Relaxed structures: IrNiSn4

In IrNiSn4, every Sn atom was replaced by Si, In or Pb. Each began in the structure of IrNiSn4, and the atoms and the lattice relaxed within its symmetry.

IrNiSn4 (P4/mmm), relaxed in OFR2 (VASP):
{"group": "P4/mmm", "cell": {"a": 4.442, "c": 6.228}, "sites": [["Ir", "1d", 0.5, 0.5, 0.5], ["Ni", "1a", 0, 0, 0], ["Sn", "4i", 0, 0.5, 0.2439]]}

IrNiSi4 (P4/mmm), relaxed in AM05 (VASP):
{"group": "P4/mmm", "cell": {"a": 3.908, "c": 5.511}, "sites": [["Ir", "1d", 0.5, 0.5, 0.5], ["Ni", "1a", 0, 0, 0], ["Si", "4i", 0, 0.5, 0.2365]]}

IrNiSi4 (P4/mmm), relaxed in OFR2 (VASP):
{"group": "P4/mmm", "cell": {"a": 3.911, "c": 5.532}, "sites": [["Ir", "1d", 0.5, 0.5, 0.5], ["Ni", "1a", 0, 0, 0], ["Si", "4i", 0, 0.5, 0.2362]]}

IrNiSi4 (P4/mmm), relaxed in HSE06 (our DFT code):
{"group": "P4/mmm", "cell": {"a": 3.927, "c": 5.463}, "sites": [["Ir", "1d", 0.5, 0.5, 0.5], ["Ni", "1a", 0, 0, 0], ["Si", "4i", 0, 0.5, 0.2369]]}

IrNiSi4 (P4/mmm), relaxed in HISS (our DFT code):
{"group": "P4/mmm", "cell": {"a": 3.914, "c": 5.411}, "sites": [["Ir", "1d", 0.5, 0.5, 0.5], ["Ni", "1a", 0, 0, 0], ["Si", "4i", 0, 0.5, 0.2366]]}

IrNiIn4 (P4/mmm), relaxed in PBEsol (our DFT code):
{"group": "P4/mmm", "cell": {"a": 4.414, "c": 6.218}, "sites": [["In", "4i", 0, 0.5, 0.2429], ["Ir", "1d", 0.5, 0.5, 0.5], ["Ni", "1a", 0, 0, 0]]}

IrNiIn4 (P4/mmm), relaxed in AM05 (VASP):
{"group": "P4/mmm", "cell": {"a": 4.416, "c": 6.214}, "sites": [["In", "4i", 0, 0.5, 0.2432], ["Ir", "1d", 0.5, 0.5, 0.5], ["Ni", "1a", 0, 0, 0]]}

IrNiIn4 (P4/mmm), relaxed in OFR2 (VASP):
{"group": "P4/mmm", "cell": {"a": 4.416, "c": 6.221}, "sites": [["In", "4i", 0, 0.5, 0.2429], ["Ir", "1d", 0.5, 0.5, 0.5], ["Ni", "1a", 0, 0, 0]]}

IrNiIn4 (P4/mmm), relaxed in HSE06 (our DFT code):
{"group": "P4/mmm", "cell": {"a": 4.43, "c": 6.279}, "sites": [["In", "4i", 0, 0.5, 0.2443], ["Ir", "1d", 0.5, 0.5, 0.5], ["Ni", "1a", 0, 0, 0]]}

IrNiIn4 (P4/mmm), relaxed in HISS (our DFT code):
{"group": "P4/mmm", "cell": {"a": 4.409, "c": 6.248}, "sites": [["In", "4i", 0, 0.5, 0.2442], ["Ir", "1d", 0.5, 0.5, 0.5], ["Ni", "1a", 0, 0, 0]]}

IrNiPb4 (P4/mmm), relaxed in PBEsol (our DFT code):
{"group": "P4/mmm", "cell": {"a": 4.626, "c": 6.537}, "sites": [["Ir", "1d", 0.5, 0.5, 0.5], ["Ni", "1a", 0, 0, 0], ["Pb", "4i", 0, 0.5, 0.2453]]}

IrNiPb4 (P4/mmm), relaxed in AM05 (VASP):
{"group": "P4/mmm", "cell": {"a": 4.626, "c": 6.538}, "sites": [["Ir", "1d", 0.5, 0.5, 0.5], ["Ni", "1a", 0, 0, 0], ["Pb", "4i", 0, 0.5, 0.2455]]}

IrNiPb4 (P4/mmm), relaxed in OFR2 (VASP):
{"group": "P4/mmm", "cell": {"a": 4.624, "c": 6.541}, "sites": [["Ir", "1d", 0.5, 0.5, 0.5], ["Ni", "1a", 0, 0, 0], ["Pb", "4i", 0, 0.5, 0.245]]}

IrNiPb4 (P4/mmm), relaxed in HSE06 (our DFT code):
{"group": "P4/mmm", "cell": {"a": 4.649, "c": 6.537}, "sites": [["Ir", "1d", 0.5, 0.5, 0.5], ["Ni", "1a", 0, 0, 0], ["Pb", "4i", 0, 0.5, 0.2474]]}

IrNiPb4 (P4/mmm), relaxed in HISS (our DFT code):
{"group": "P4/mmm", "cell": {"a": 4.625, "c": 6.496}, "sites": [["Ir", "1d", 0.5, 0.5, 0.5], ["Ni", "1a", 0, 0, 0], ["Pb", "4i", 0, 0.5, 0.2471]]}

IrNiIn4 (P4/mmm), held on the lattice of IrNiSn4, relaxed in r2SCAN (our DFT code):
{"group": "P4/mmm", "cell": {"a": 4.46, "c": 6.251}, "sites": [["In", "4i", 0, 0.5, 0.2437], ["Ir", "1d", 0.5, 0.5, 0.5], ["Ni", "1a", 0, 0, 0]]}

IrNiIn4 (P4/mmm), held on the lattice of IrNiSn4, relaxed in PBEsol (our DFT code):
{"group": "P4/mmm", "cell": {"a": 4.444, "c": 6.23}, "sites": [["In", "4i", 0, 0.5, 0.2434], ["Ir", "1d", 0.5, 0.5, 0.5], ["Ni", "1a", 0, 0, 0]]}

IrNiIn4 (P4/mmm), held on the lattice of IrNiSn4, relaxed in AM05 (VASP):
{"group": "P4/mmm", "cell": {"a": 4.441, "c": 6.221}, "sites": [["In", "4i", 0, 0.5, 0.2436], ["Ir", "1d", 0.5, 0.5, 0.5], ["Ni", "1a", 0, 0, 0]]}

IrNiIn4 (P4/mmm), held on the lattice of IrNiSn4, relaxed in OFR2 (VASP):
{"group": "P4/mmm", "cell": {"a": 4.442, "c": 6.228}, "sites": [["In", "4i", 0, 0.5, 0.2434], ["Ir", "1d", 0.5, 0.5, 0.5], ["Ni", "1a", 0, 0, 0]]}

IrNiIn4 (P4/mmm), held on the lattice of IrNiSn4, relaxed in HSE06 (our DFT code):
{"group": "P4/mmm", "cell": {"a": 4.438, "c": 6.256}, "sites": [["In", "4i", 0, 0.5, 0.2444], ["Ir", "1d", 0.5, 0.5, 0.5], ["Ni", "1a", 0, 0, 0]]}

IrNiIn4 (P4/mmm), held on the lattice of IrNiSn4, relaxed in HISS (our DFT code):
{"group": "P4/mmm", "cell": {"a": 4.415, "c": 6.207}, "sites": [["In", "4i", 0, 0.5, 0.2442], ["Ir", "1d", 0.5, 0.5, 0.5], ["Ni", "1a", 0, 0, 0]]}
